Relaxed structures: La2Ti2O7

In La2Ti2O7, every Ti atom was replaced by Zr or Hf. Each began in the structure of La2Ti2O7, and the atoms and the lattice relaxed within its symmetry.

La2Ti2O7 (C2/m), relaxed in LDA (GPAW):
{"group": "C2/m", "cell": {"a": 7.382, "b": 9.39, "c": 5.095, "beta": 100.59}, "sites": [["La", "4g", 0, 0.2985, 0], ["O", "2c", 0, 0, 0.5], ["O", "4i", 0.1005, 0.5, 0.2721], ["O", "8j", 0.2456, 0.1575, 0.2239], ["Ti", "4i", 0.2324, 0, 0.4211]]}

La2Ti2O7 (C2/m), relaxed in AM05 (SIESTA):
{"group": "C2/m", "cell": {"a": 7.388, "b": 9.639, "c": 5.177, "beta": 101.39}, "sites": [["La", "4g", 0, 0.3029, 0], ["O", "2c", 0, 0, 0.5], ["O", "4i", 0.1002, 0.5, 0.2772], ["O", "8j", 0.2417, 0.1555, 0.2194], ["Ti", "4i", 0.2305, 0, 0.4144]]}

La2Zr2O7 (C2/m), relaxed in AM05 (SIESTA):
{"group": "C2/m", "cell": {"a": 7.136, "b": 10.062, "c": 5.642, "beta": 100.73}, "sites": [["La", "4g", 0, 0.3087, 0], ["O", "2c", 0, 0, 0.5], ["O", "4i", 0.0573, 0.5, 0.2802], ["O", "8j", 0.2316, 0.1643, 0.2036], ["Zr", "4i", 0.2467, 0.5, 0.6002]]}

La2Hf2O7 (C2/m), relaxed in AM05 (SIESTA):
{"group": "C2/m", "cell": {"a": 7.065, "b": 10.115, "c": 5.612, "beta": 101.06}, "sites": [["Hf", "4i", 0.2476, 0.5, 0.602], ["La", "4g", 0, 0.3094, 0], ["O", "2c", 0, 0, 0.5], ["O", "4i", 0.0581, 0.5, 0.283], ["O", "8j", 0.2303, 0.1623, 0.2032]]}

La2Hf2O7 (C2/m), held on the lattice of La2Ti2O7, relaxed in r2SCAN (VASP):
{"group": "C2/m", "cell": {"a": 7.475, "b": 9.589, "c": 5.164, "beta": 101.16}, "sites": [["Hf", "4i", 0.2486, 0, 0.4199], ["La", "4g", 0, 0.2955, 0], ["O", "2c", 0, 0, 0.5], ["O", "4i", 0.0603, 0.5, 0.2665], ["O", "8j", 0.247, 0.171, 0.2234]]}

La2Hf2O7 (C2/m), held on the lattice of La2Ti2O7, relaxed in PBEsol (VASP):
{"group": "C2/m", "cell": {"a": 7.396, "b": 9.563, "c": 5.147, "beta": 101.2}, "sites": [["Hf", "4i", 0.249, 0.5, 0.5814], ["La", "4g", 0, 0.296, 0], ["O", "2c", 0, 0, 0.5], ["O", "4i", 0.0549, 0.5, 0.266], ["O", "8j", 0.2467, 0.1723, 0.2229]]}

La2Hf2O7 (C2/m), held on the lattice of La2Ti2O7, relaxed in LDA (GPAW):
{"group": "C2/m", "cell": {"a": 7.382, "b": 9.389, "c": 5.095, "beta": 100.58}, "sites": [["Hf", "4i", 0.2462, 0.5, 0.5758], ["La", "4g", 0, 0.2925, 0], ["O", "2c", 0, 0, 0.5], ["O", "4i", 0.0514, 0.5, 0.2637], ["O", "8j", 0.2498, 0.1754, 0.2288]]}

La2Hf2O7 (C2/m), held on the lattice of La2Ti2O7, relaxed in AM05 (SIESTA):
{"group": "C2/m", "cell": {"a": 7.388, "b": 9.639, "c": 5.177, "beta": 101.38}, "sites": [["Hf", "4i", 0.2499, 0, 0.4167], ["La", "4g", 0, 0.2975, 0], ["O", "2c", 0, 0, 0.5], ["O", "4i", 0.0565, 0.5, 0.2672], ["O", "8j", 0.2458, 0.1711, 0.222]]}
